Relaxed structures: CdCl2

The amount of Sb in CdCl2 was varied, by putting it in place of one Cd atom in cells of 36, 21 and 12 atoms. In each cell the atoms and the lattice relaxed.

Sb substituting for Cd in CdCl2 (R-3m), 8.33% Sb, spin-polarized, relaxed in PBE+D3(BJ) (VASP):
{"group": "C2/m", "cell": {"a": 16.455, "b": 11.55, "c": 11.815, "beta": 125.14}, "sites": [["Cd", "2d", 0, 0.5, 0.5], ["Cd", "4g", 0, 0.335, 0], ["Cd", "4h", 0, 0.1639, 0.5], ["Cd", "4i", 0.2494, 0.5, 0.2444], ["Cd", "8j", 0.2411, 0.3342, 0.7495], ["Cl", "4i", 0.065, 0, 0.6909], ["Cl", "4i", 0.0658, 0.5, 0.1882], ["Cl", "4i", 0.1822, 0.5, 0.5596], ["Cl", "4i", 0.224, 0, 0.0829], ["Cl", "8j", 0.0559, 0.3296, 0.6831], ["Cl", "8j", 0.0729, 0.1676, 0.1936], ["Cl", "8j", 0.182, 0.3312, 0.0587], ["Cl", "8j", 0.1862, 0.1657, 0.5671], ["Sb", "2a", 0, 0, 0]]}

Sb substituting for Cd in CdCl2 (R-3m), 14.3% Sb, spin-polarized, relaxed in PBE+D3(BJ) (VASP):
{"group": "R-3", "cell": {"a": 10.475, "c": 17.071}, "sites": [["Cd", "18f", 0.0398, 0.2294, 0.6664], ["Cl", "6c", 0, 0, 0.2483], ["Cl", "18f", 0.0461, 0.236, 0.4172], ["Cl", "18f", 0.0539, 0.2597, 0.9199], ["Sb", "3a", 0, 0, 0]]}

Sb substituting for Cd in CdCl2 (R-3m), 25% Sb, spin-polarized, relaxed in PBE+D3(BJ) (VASP):
{"group": "C2/m", "cell": {"a": 12.655, "b": 7.702, "c": 7.32, "beta": 117.04}, "sites": [["Cd", "2d", 0, 0.5, 0.5], ["Cd", "4e", 0.25, 0.25, 0], ["Cl", "4i", 0.214, 0.5, 0.1937], ["Cl", "4i", 0.2359, 0.5, 0.724], ["Cl", "8j", 0.0081, 0.249, 0.7613], ["Sb", "2c", 0, 0, 0.5]]}
